Trigonal HfAgF6 from first principles

The starting structure is a calculated one from the Alexandria database (agm002389132).

How was it computed?
Structure relaxed by r2SCAN in the program VASP. Also run on that structure: RPA@r2SCAN (VASP). Relaxed separately: PBEsol (GPAW) and the machine-learned potential SevenNet-0.

Computing times, on virtual CPUs of a shared Intel Xeon server
Method | k-points | One run
r2SCAN (VASP) | 9×9×9 | not given
r2SCAN (GPAW) | 9×9×9 | 7 min on 8 CPUs
PBEsol (GPAW) | 9×9×9 | 3.5 min on 8 CPUs
TASK (VASP) | 9×9×9 | not given
RPA@r2SCAN (VASP) | n/a | not given
SevenNet-0 | n/a | under 1 s on 1 CPU
One run is the wall time to compute the 8-atom cell from scratch, at fixed geometry with those k-points, plus any analysis of its bands, orbitals and charges, which differs between methods. The RPA's time for a cell covers about twenty starts of its program, on the primitive cell and several k-meshes, which count as one run.

A machine-learned potential finds that this structure, once disturbed, distorts and gains at least 16 meV per atom. The RPA's numerical error is about 5 meV per atom in a crystal with a clear gap and 15 in one without, or at times three times that, so it doesn't resolve smaller differences. The density of states is a broadened average over interpolated bands, and can be 20% or more from the value at the Fermi level itself. A review of the runs doubts the density of states, as a missing or small moment may come from starting with too little spin, or none.

Where are the atoms?
The crystal is trigonal (R-3). Its primitive cell in extended XYZ format, in Å:
8
Lattice="5.294 0.0484 -0.069 2.6073 4.6063 0.1339 0.0402 2.8722 5.0968" pbc="T T T"
F 1.038 1.383 1.369
F 6.903 6.144 3.792
F 1.773 2.754 3.737
F 6.169 4.772 1.425
F 3.355 2.959 1.396
F 4.586 4.568 3.766
Ag 0 0 0
Hf 2.667 1.46 2.514

What does the calculation predict?
Method | Formation energy (eV/atom) | Volume per atom (Å³) | Density of states at E_F (states/eV per atom)
r2SCAN | −2.987 | 15.14 | 0.98
PBEsol | −2.670 | 17.06 | 0.82
RPA@r2SCAN | −2.781 | n/a | n/a
SevenNet-0 | −2.753 | 17.32 | n/a

It has no band gap in r2SCAN, and the states at the Fermi level are mainly Ag d and F p. The hybrid HSE06 in the program VASP has no result, as it failed a test of convergence.

What is known of its stability?
At 0 K, SevenNet-0 finds almost no stiffness against one strain.